Computed properties of HfZrV2Se2Te6 (Pm)

HfZrV2Se2Te6 was built from ZrTiSeTe3 (Pm; itself made from ZrTiTe4 by substitution) by making a 1 + 1 superlattice of Zr and Hf (100) planes (on the ordered crystal's own axes), then replacing Ti by V.

How was it computed?
rev-vdW-DF2: plane-wave DFT (VASP), gave the structure
HSE06: hybrid DFT (VASP), at the rev-vdW-DF2 geometry
r2SCAN+rVV10: meta-GGA DFT (VASP), at the rev-vdW-DF2 geometry

Computing times, on virtual CPUs of a shared Intel Xeon server
Method | k-points | One run
rev-vdW-DF2 (VASP) | 8×5×2 | not given
r2SCAN+rVV10 (VASP) | 8×5×2 | not given
MVS (VASP) | 8×5×2 | not given
HSE06 (VASP) | 4×3×1 | not given
PBEsol+DMFT (w2dynamics) | 10×6×4 | 14 min on 16 CPUs
One run is the wall time to compute the 12-atom cell from scratch, at fixed geometry with those k-points, plus any analysis of its bands, orbitals and charges, which differs between methods. DMFT's k-points and times are for primitive cells, which can have fewer atoms, and one run covers its bands and all the iterations of its loop.

The density of states is a broadened average over interpolated bands, and can be 20% or more from the value at the Fermi level itself. The spins were started parallel, and another order may lie lower.

What does the calculation predict?
Property | Method and value
Formation energy (eV/atom) | rev-vdW-DF2 gives −0.654
Spin moment per atom (μB) | rev-vdW-DF2 gives 0.23, HSE06 gives 0.32, r2SCAN+rVV10 gives 0.25
Volume per atom (Å³) | rev-vdW-DF2 gives 26.11
Density of states within 0.4 eV of E_F (states/eV per atom) | rev-vdW-DF2 gives 0.60, r2SCAN+rVV10 gives 0.45

It has no band gap in rev-vdW-DF2, and the states at the Fermi level are mainly V d. Dynamical mean-field theory (PBEsol+DMFT in w2dynamics; U = 4.9 eV and J = 0.64 eV on V d; a static U of 3 eV on Se p and 2 eV on Te p) describes the paramagnet at 600 K. Such results depend on U and J, and some true Mott insulators stay metals. The paramagnet is a metal whose quasiparticles are damped, so its mass enhancement is rough. It has a mass enhancement of 2.5 and unscreened d moments of up to 1.5 μB.

Where are the atoms?
data_HfZrV2Se2Te6
_symmetry_space_group_name_H-M 'Pm'
_symmetry_Int_Tables_number 6
_cell_length_a 6.503
_cell_length_b 3.728
_cell_length_c 12.921
_cell_angle_alpha 90
_cell_angle_beta 90.41
_cell_angle_gamma 90
loop_
_atom_site_label
_atom_site_fract_x
_atom_site_fract_y
_atom_site_fract_z
V1 0.0101 0 0.5057
V2 0.01 0 0.0062
Se1 0.1543 0.5 0.6173
Se2 0.1518 0.5 0.1183
Hf1 0.487 0.5 0.5042
Zr1 0.4884 0.5 0.0046
Te1 0.8462 0.5 0.8716
Te2 0.8434 0.5 0.3724
Te3 0.3204 0 0.858
Te4 0.3217 0 0.3593
Te5 0.6818 0 0.64
Te6 0.6849 0 0.1423